Relaxed structures: InBNP

Hydrostatic pressure was applied to InBNP. The atoms and the lattice relaxed at each pressure.

InBNP (P3m1), at 4 GPa, relaxed in PBEsol (VASP):
{"group": "P3m1", "cell": {"a": 3.305, "c": 5.638}, "sites": [["B", "1a", 0, 0, 0.4579], ["In", "1b", "1/3", "2/3", 0.0225], ["N", "1a", 0, 0, 0.1869], ["P", "1b", "1/3", "2/3", 0.5827]]}

InBNP (P3m1), at 8 GPa, relaxed in PBEsol (VASP):
{"group": "P3m1", "cell": {"a": 3.273, "c": 5.604}, "sites": [["B", "1a", 0, 0, 0.4588], ["In", "1b", "1/3", "2/3", 0.0209], ["N", "1a", 0, 0, 0.1872], ["P", "1b", "1/3", "2/3", 0.583]]}

InBNP (P3m1), at 12 GPa, relaxed in PBEsol (VASP):
{"group": "P3m1", "cell": {"a": 3.245, "c": 5.574}, "sites": [["B", "1a", 0, 0, 0.4596], ["In", "1b", "1/3", "2/3", 0.0196], ["N", "1a", 0, 0, 0.1876], ["P", "1b", "1/3", "2/3", 0.5832]]}
